Relaxed structures: Pt3Au2Cu

Films of Pt3Au2Cu with (100) faces were cut to different thicknesses. Each has the bulk's composition, and bare surfaces. Indices refer to the conventional cell of the ordered crystal (C2/m). The in-plane lattice was held at the bulk's, and all atoms relaxed.

The (100) surface of Pt3Au2Cu (C2/m), 4.3 Å film, relaxed in PBE (VASP):
6
Lattice="7.7882 0 0 0 2.8164 0 0 0 15.8554" pbc="T T F"
Au 7.664 0 6.385
Pt 3.976 0 6.712
Pt 2.002 1.408 7.928
Cu 5.896 1.408 7.928
Pt 0.027 0 9.143
Au 4.127 0 9.471

The (100) surface of Pt3Au2Cu (C2/m), 8.6 Å film, relaxed in PBE (VASP):
12
Lattice="7.7882 0 0 0 2.8164 0 0 0 20.1695" pbc="T T F"
Au 7.607 0 6.448
Pt 3.979 0 6.694
Pt 1.923 1.408 7.824
Cu 5.877 1.408 7.934
Pt 7.767 0 9.284
Au 4.05 0 9.414
Au 1.955 1.408 10.756
Pt 6.026 1.408 10.885
Cu 0.127 0 12.236
Pt 4.082 0 12.346
Pt 2.025 1.408 13.476
Au 6.186 1.408 13.722

The (100) surface of Pt3Au2Cu (C2/m), 12.9 Å film, relaxed in PBE (VASP):
18
Lattice="7.7882 0 0 0 2.8164 0 0 0 24.4835" pbc="T T F"
Au 7.56 0 6.453
Pt 4.03 0 6.715
Pt 1.927 1.408 7.774
Cu 5.886 1.408 7.987
Pt 0.023 0 9.276
Au 3.99 0 9.419
Au 1.912 1.408 10.823
Pt 6.035 1.408 10.839
Cu 0.109 0 12.242
Pt 4.003 0 12.242
Pt 1.971 1.408 13.645
Au 6.094 1.408 13.661
Au 4.016 0 15.065
Pt 0.195 0 15.207
Cu 2.12 1.408 16.497
Pt 6.079 1.408 16.709
Pt 3.976 0 17.769
Au 0.446 0 18.03

The (100) surface of Pt3Au2Cu (C2/m), 17.3 Å film, relaxed in PBE (VASP):
24
Lattice="7.7882 0 0 0 2.8164 0 0 0 28.7976" pbc="T T F"
Au 7.584 0 6.452
Pt 4.027 0 6.714
Pt 1.935 1.408 7.782
Cu 5.893 1.408 7.972
Pt 0.019 0 9.278
Au 4.007 0 9.417
Au 1.912 1.408 10.818
Pt 6.044 1.408 10.852
Pt 4.002 0 12.238
Cu 0.105 0 12.251
Pt 1.992 1.408 13.634
Au 6.055 1.408 13.669
Au 3.953 0 15.128
Pt 0.228 0 15.164
Cu 2.114 1.408 16.547
Pt 6.006 1.408 16.56
Pt 3.963 0 17.946
Au 0.307 0 17.979
Au 6.001 1.408 19.381
Pt 2.2 1.408 19.52
Cu 4.115 0 20.826
Pt 0.284 0 21.015
Pt 5.981 1.408 22.084
Au 2.423 1.408 22.345
